Orthorhombic PrV3Cr from first principles

The starting structure is that of LaCrSb3 (Pbcm), with La replaced by Pr, and Sb replaced by V.

Method
VASP relaxed the atoms and the lattice in PBE, with PBE PAW potentials (V_pv, Cr_pv, Pr_3), a 520 eV cutoff, Gaussian smearing of 0.1 eV and 2×5×6 k-points along the computed cell's own vectors. The spins are collinear and spin–orbit coupling is left out, so no moment has an orbital part. An atom's moment is the part within a sphere round it, so the atoms' moments needn't add up to the cell's.

Computing times, on virtual CPUs of a shared Intel Xeon server
Method | k-points | Work | Runs | Total CPU time
PBE (VASP) | 2×5×6 | 1 cell of 20 atoms, relaxed | 6 | 8.1 h
A total includes any relaxation, mostly from another method's geometry, and further runs for band edges, spin states, other properties or references, whose cells and meshes can differ.

A machine-learned potential finds that the relaxed structure, once disturbed, distorts and gains about 56 meV per atom or more. The atoms moved far, or the cell changed much in shape, as it relaxed. So its bonds may not be those of the starting structure. The 4f electrons of Pr are frozen in the core, as in Pr³⁺, so no computed moment includes theirs. By Hund's rules the free ion has 3.2 μB, from spin and orbit together, and a crystal's field can lower that. The PBE formation energy is against the pure elements, each relaxed by the same method, and has no fitted corrections. In a test on known compounds, such values lay typically 0.05 eV per atom from measured enthalpies, and over 0.18 in one case of ten.

Structure
The crystal is orthorhombic (Pbcm). Its 20-atom cell in POSCAR format:
PrV3Cr
1.0
14.8352 0 0
0 5.3054 0
0 0 4.6805
V Cr Pr
12 4 4
Direct
0.9781 0.5782 0.25
0.0219 0.4218 0.75
0.9781 0.9218 0.75
0.0219 0.0782 0.25
0.8589 0.8729 0.25
0.1411 0.1271 0.75
0.8589 0.6271 0.75
0.1411 0.3729 0.25
0.5019 0.75 0.5
0.4981 0.25 0
0.4981 0.25 0.5
0.5019 0.75 0
0.1332 0.75 0.5
0.8668 0.25 0
0.8668 0.25 0.5
0.1332 0.75 0
0.6887 0.4991 0.25
0.3113 0.5009 0.75
0.6887 0.0009 0.75
0.3113 0.9991 0.25

Spin moments in μB, without the 4f electrons of Pr, in the same order of atoms:
PBE: 0.00 0.00 0.00 0.00 0.00 0.00 0.00 0.00 0.00 0.00 0.00 0.00 0.00 0.00 0.00 0.00 0.00 0.00 0.00 0.00

Results
Property | Method and value
Net spin moment of the 20-atom cell, without the 4f electrons of Pr | PBE gives 0.01 μB
Formation energy | PBE gives 0.454 eV/atom
Volume | PBE gives 18.42 Å³ per atom

In PBE the state given has no atom with a moment of 0.1 μB or more, and no gap or one of under 0.1 eV. Its spins started with sizes of 2.5 μB on V and 3 μB on Cr. The crystal was relaxed from a start with parallel spins. No antiparallel start was tried, and one might keep its moments. The relaxation kept the symmetry of the atoms and their starting spins. Any distortions of under 0.02 Å were then averaged out.

As the formation energy is positive, the crystal is unstable against its elements in this method.